Relaxed structures: BaMgO2

Films of BaMgO2 with (010) faces were cut to different thicknesses. Each has the bulk's composition, and bare surfaces. Indices refer to the conventional cell of the ordered crystal (Pnma). The in-plane lattice was held at the bulk's, and all atoms relaxed.

The (010) surface of BaMgO2 (Pnma), 5.2 Å film, relaxed in PBEsol:
24
Lattice="11.9803 0 0 0 5.9547 0 0 0 16.4648" pbc="T T F"
Ba 4.473 1.879 6.439
Ba 1.517 4.856 6.439
O 0.933 1.146 6.59
O 5.057 4.123 6.59
O 8.997 2.85 6.7
O 8.973 5.828 6.7
Mg 7.918 1.369 6.777
Mg 10.052 4.346 6.777
O 3.283 0.388 8.232
Ba 10.72 1.344 8.232
O 6.531 1.449 8.232
Mg 1.793 1.675 8.232
O 2.707 3.365 8.232
Ba 7.25 4.321 8.232
O 11.439 4.427 8.232
Mg 4.197 4.653 8.232
Mg 7.918 1.369 9.688
Mg 10.052 4.346 9.688
O 8.997 2.85 9.764
O 8.973 5.828 9.764
O 0.933 1.146 9.875
O 5.057 4.123 9.875
Ba 4.473 1.879 10.026
Ba 1.517 4.856 10.026

The (010) surface of BaMgO2 (Pnma), 6.9 Å film, relaxed in PBEsol (doubtful: the cells may differ in a second way, such as a distortion that only some of them made, so their differences needn't come from the stated change):
32
Lattice="11.9803 0 0 0 5.9547 0 0 0 18.1972" pbc="T T F"
O 9.688 0.873 4.987
O 8.283 3.851 4.987
Mg 8.217 2.004 5.318
Mg 9.753 4.982 5.318
Ba 11.432 1.845 6.34
Ba 6.539 4.822 6.34
O 6.792 1.454 6.534
O 11.178 4.431 6.534
Mg 7.989 1.208 8.144
O 9.626 2.259 8.09
Mg 9.982 4.185 8.144
O 8.345 5.237 8.09
Ba 4.806 1.812 8.158
Ba 1.185 4.79 8.158
O 0.841 1.299 8.501
O 5.149 4.276 8.501
O 6.831 1.679 9.696
O 11.139 4.656 9.696
Ba 10.796 1.165 10.039
Ba 7.175 4.142 10.039
O 3.636 0.718 10.107
Mg 1.999 1.769 10.054
O 2.354 3.696 10.107
Mg 3.991 4.747 10.054
O 0.802 1.524 11.663
O 5.188 4.501 11.663
Ba 5.442 1.133 11.857
Ba 0.549 4.11 11.857
Mg 2.227 0.973 12.879
Mg 3.763 3.95 12.879
O 3.698 2.104 13.21
O 2.292 5.081 13.21
